Relaxed structures: Mg3AuZn8

One point defect at a time was put into Mg3AuZn8: Mg vacancy (next to 3 Au, 1 Mg and 12 Zn); Zn-on-Mg antisite (next to 1 Au, 3 Mg and 12 Zn); Au-on-Zn antisite (site 3 of 4). The perfect cell has 36 atoms. Its lattice was held, and the atoms relaxed.

Mg3AuZn8 (Cm), relaxed in r2SCAN:
{"group": "Cm", "cell": {"a": 8.833, "b": 5.1, "c": 8.821, "beta": 109.5}, "sites": [["Au", "2a", 0.372, 0, 0.1163], ["Mg", "2a", 0.3734, 0.5, 0.6201], ["Mg", "2a", 0.4945, 0, 0.4833], ["Mg", "2a", 0.4995, 0.5, 0.9986], ["Zn", "2a", 0.1846, 0.5, 0.0548], ["Zn", "2a", 0.185, 0, 0.5551], ["Zn", "2a", 0.4347, 0.5, 0.3042], ["Zn", "2a", 0.4356, 0, 0.8057], ["Zn", "4b", 0.1848, 0.25, 0.3044], ["Zn", "4b", 0.1855, 0.2502, 0.8061]]}

Mg3AuZn8 (Cm), relaxed in PBEsol:
{"group": "Cm", "cell": {"a": 8.798, "b": 5.08, "c": 8.793, "beta": 109.48}, "sites": [["Au", "2a", 0.3718, 0, 0.1158], ["Mg", "2a", 0.3734, 0.5, 0.6202], ["Mg", "2a", 0.4944, 0, 0.483], ["Mg", "2a", 0.4995, 0.5, 0.9988], ["Zn", "2a", 0.1846, 0.5, 0.0549], ["Zn", "2a", 0.185, 0, 0.5551], ["Zn", "2a", 0.4347, 0.5, 0.304], ["Zn", "2a", 0.4356, 0, 0.806], ["Zn", "4b", 0.1847, 0.2499, 0.3041], ["Zn", "4b", 0.1856, 0.2501, 0.8064]]}

A neutral Mg vacancy (next to 3 Au, 1 Mg and 12 Zn) in Mg3AuZn8 (Cm), 36-atom cell, relaxed in r2SCAN:
35
Lattice="-2.5499 1.4722 8.3156 7.6498 -4.4166 0 7.6498 4.4166 0" pbc="T T T"
Zn 5.301 -3.061 0.444
Zn 2.412 1.412 0.451
Zn 7.633 1.622 0.451
Au 2.595 -1.498 0.969
Au 7.65 -1.416 0.956
Au 5.051 2.916 0.956
Zn 5.107 -1.481 2.485
Zn 10.193 -1.474 2.509
Zn 1.257 0.733 2.536
Zn 3.814 0.729 2.499
Zn 6.373 0.743 2.509
Zn 8.926 0.75 2.499
Zn 11.485 0.734 2.485
Zn 7.644 2.961 2.536
Zn 6.376 -3.681 2.579
Mg 2.56 -1.478 4
Mg 7.642 -1.467 4.009
Mg 5.092 2.949 4.009
Zn 0.004 -0.002 4.637
Zn 5.101 -0.005 4.607
Zn 10.204 0.001 4.607
Mg 5.103 -2.946 5.244
Mg 2.548 1.472 5.159
Mg 7.649 1.474 5.159
Zn 3.83 -0.722 6.687
Zn 6.364 -0.724 6.7
Zn 8.907 -0.746 6.734
Zn 0 1.458 6.723
Zn 5.099 1.493 6.734
Zn 10.19 1.461 6.687
Zn 3.809 3.684 6.7
Zn 6.387 3.688 6.723
Zn 1.29 -0.745 6.771
Mg 2.549 1.471 8.299
Mg 7.651 1.474 8.299

A neutral Mg vacancy (next to 3 Au, 1 Mg and 12 Zn) in Mg3AuZn8 (Cm), 36-atom cell, relaxed in PBEsol:
35
Lattice="-2.5398 1.4664 8.29 7.6195 -4.3991 0 7.6195 4.3991 0" pbc="T T T"
Zn 5.348 -3.088 0.444
Zn 2.383 1.401 0.449
Zn 7.598 1.635 0.449
Au 7.625 -1.413 0.95
Au 5.037 2.901 0.95
Au 2.566 -1.481 0.968
Zn 5.08 -1.474 2.458
Zn 10.157 -1.467 2.495
Zn 1.247 0.733 2.531
Zn 3.799 0.728 2.481
Zn 6.349 0.736 2.495
Zn 8.888 0.745 2.481
Zn 11.436 0.737 2.458
Zn 7.608 2.952 2.531
Zn 6.343 -3.662 2.612
Mg 2.551 -1.473 3.984
Mg 7.611 -1.458 3.996
Mg 5.068 2.936 3.996
Zn 0.019 -0.011 4.634
Zn 5.08 -0.001 4.586
Zn 10.16 0 4.586
Mg 2.536 1.466 5.143
Mg 7.617 1.47 5.143
Mg 5.082 -2.934 5.24
Zn 3.81 -0.714 6.654
Zn 6.336 -0.719 6.675
Zn 8.871 -0.743 6.72
Zn 0.001 1.451 6.704
Zn 5.079 1.487 6.72
Zn 10.143 1.456 6.654
Zn 3.791 3.671 6.675
Zn 6.363 3.673 6.704
Zn 1.283 -0.741 6.787
Mg 2.54 1.463 8.274
Mg 7.623 1.468 8.274

A neutral Zn-on-Mg antisite (next to 1 Au, 3 Mg and 12 Zn) in Mg3AuZn8 (Cm), 36-atom cell, relaxed in r2SCAN:
36
Lattice="-2.5499 1.4722 8.3156 7.6498 -4.4166 0 7.6498 4.4166 0" pbc="T T T"
Zn 2.551 1.474 0.452
Zn 7.641 1.477 0.467
Zn 12.748 1.471 0.452
Au 5.079 2.957 0.934
Au 2.566 -1.463 0.961
Au 7.65 -1.491 0.961
Zn 5.103 -1.471 2.534
Zn 10.216 -1.474 2.535
Zn 1.276 0.733 2.534
Zn 8.924 0.736 2.53
Zn 11.484 0.723 2.535
Zn 14.015 0.722 2.537
Zn 3.832 0.751 2.537
Zn 6.363 0.755 2.54
Zn 7.628 2.945 2.54
Mg 2.551 -1.473 4.012
Mg 7.651 -1.473 4.012
Zn 5.104 2.942 4.11
Zn 5.099 0.009 4.619
Zn 10.21 -0.006 4.612
Zn 7.641 4.412 4.619
Mg 12.752 1.422 5.141
Mg 2.594 1.495 5.141
Mg 7.604 1.498 5.143
Zn 3.825 -0.736 6.693
Zn 6.381 -0.732 6.687
Zn 8.926 -0.741 6.681
Zn 0 1.472 6.693
Zn 5.099 1.472 6.724
Zn 10.204 1.474 6.681
Zn 3.828 3.678 6.711
Zn 6.375 3.681 6.724
Zn 8.924 3.673 6.687
Mg 5.102 -2.941 8.304
Mg 2.548 1.469 8.304
Mg 7.647 1.474 8.302

A neutral Zn-on-Mg antisite (next to 1 Au, 3 Mg and 12 Zn) in Mg3AuZn8 (Cm), 36-atom cell, relaxed in PBEsol:
36
Lattice="-2.5398 1.4664 8.29 7.6195 -4.3991 0 7.6195 4.3991 0" pbc="T T T"
Zn 2.54 1.468 0.452
Zn 7.613 1.47 0.467
Zn 12.697 1.466 0.452
Au 5.064 2.942 0.936
Au 2.552 -1.46 0.954
Au 7.619 -1.48 0.954
Zn 5.082 -1.465 2.524
Zn 10.177 -1.468 2.527
Zn 1.27 0.731 2.524
Zn 3.817 0.746 2.527
Zn 8.89 0.733 2.522
Zn 11.439 0.719 2.527
Zn 13.961 0.721 2.527
Zn 6.337 0.752 2.531
Zn 7.597 2.934 2.531
Mg 2.541 -1.467 3.998
Mg 7.621 -1.467 3.998
Zn 5.084 2.93 4.071
Zn 5.079 0.008 4.605
Zn 10.169 -0.006 4.6
Zn 7.612 4.396 4.605
Mg 12.701 1.414 5.125
Mg 2.586 1.491 5.125
Mg 7.572 1.494 5.128
Zn 3.811 -0.733 6.676
Zn 6.354 -0.729 6.67
Zn 8.891 -0.736 6.666
Zn 0 1.465 6.676
Zn 5.079 1.466 6.704
Zn 10.163 1.466 6.666
Zn 3.812 3.665 6.694
Zn 6.349 3.667 6.704
Zn 8.888 3.66 6.67
Mg 5.081 -2.929 8.28
Mg 2.538 1.464 8.28
Mg 7.617 1.468 8.279

A neutral Au-on-Zn antisite (site 3 of 4) in Mg3AuZn8 (Cm), 36-atom cell, relaxed in r2SCAN:
36
Lattice="-2.5499 1.4722 8.3156 7.6498 -4.4166 0 7.6498 4.4166 0" pbc="T T T"
Zn 5.113 -2.952 0.471
Zn 2.557 1.49 0.456
Zn 7.638 1.457 0.456
Au 7.677 -1.457 0.947
Au 5.1 2.913 0.947
Au 2.46 -1.42 1.098
Zn 6.359 -3.671 2.513
Zn 5.081 -1.468 2.538
Zn 10.203 -1.462 2.522
Zn 3.81 0.733 2.538
Zn 6.367 0.728 2.522
Zn 1.257 0.763 2.527
Zn 8.92 0.75 2.538
Zn 11.462 0.751 2.538
Zn 7.617 2.947 2.527
Mg 7.65 -1.457 4.009
Mg 5.087 2.937 4.009
Mg 2.537 -1.465 4.057
Zn -0.074 0.043 4.578
Zn 5.107 0.004 4.612
Zn 10.199 -0.008 4.612
Mg 5.106 -2.948 5.152
Mg 2.54 1.453 5.158
Mg 7.661 1.49 5.158
Au 1.32 -0.762 6.617
Zn 3.914 -0.777 6.734
Zn 6.416 -0.718 6.683
Zn 8.936 -0.744 6.7
Zn 10.279 1.415 6.734
Zn -0.018 1.483 6.712
Zn 5.113 1.466 6.7
Zn 3.83 3.635 6.683
Zn 6.357 3.69 6.712
Mg 2.521 1.432 8.292
Mg -2.53 1.46 8.305
Mg 7.67 1.517 8.292

A neutral Au-on-Zn antisite (site 3 of 4) in Mg3AuZn8 (Cm), 36-atom cell, relaxed in PBEsol:
36
Lattice="-2.5398 1.4664 8.29 7.6195 -4.3991 0 7.6195 4.3991 0" pbc="T T T"
Zn 5.091 -2.939 0.472
Zn 7.604 1.448 0.456
Zn 2.548 1.489 0.456
Au 7.644 -1.451 0.943
Au 5.079 2.904 0.943
Au 2.463 -1.422 1.075
Zn 6.335 -3.658 2.502
Zn 5.061 -1.462 2.531
Zn 10.161 -1.455 2.513
Zn 3.794 0.73 2.529
Zn 6.341 0.727 2.513
Zn 8.885 0.748 2.529
Zn 11.416 0.747 2.531
Zn 1.253 0.757 2.514
Zn 7.591 2.935 2.514
Mg 2.527 -1.459 4.042
Mg 7.619 -1.452 3.994
Mg 5.067 2.926 3.994
Zn -0.076 0.044 4.563
Zn 5.087 0.005 4.599
Zn 10.158 -0.009 4.599
Mg 5.084 -2.936 5.138
Mg 2.53 1.446 5.143
Mg 7.632 1.485 5.143
Au 1.314 -0.758 6.597
Zn 3.9 -0.774 6.718
Zn 6.391 -0.713 6.664
Zn 8.902 -0.741 6.682
Zn 10.24 1.409 6.718
Zn -0.019 1.477 6.697
Zn 5.093 1.459 6.682
Zn 3.813 3.62 6.664
Zn 6.331 3.677 6.697
Mg 2.508 1.424 8.269
Mg -2.52 1.455 8.282
Mg 7.641 1.515 8.269
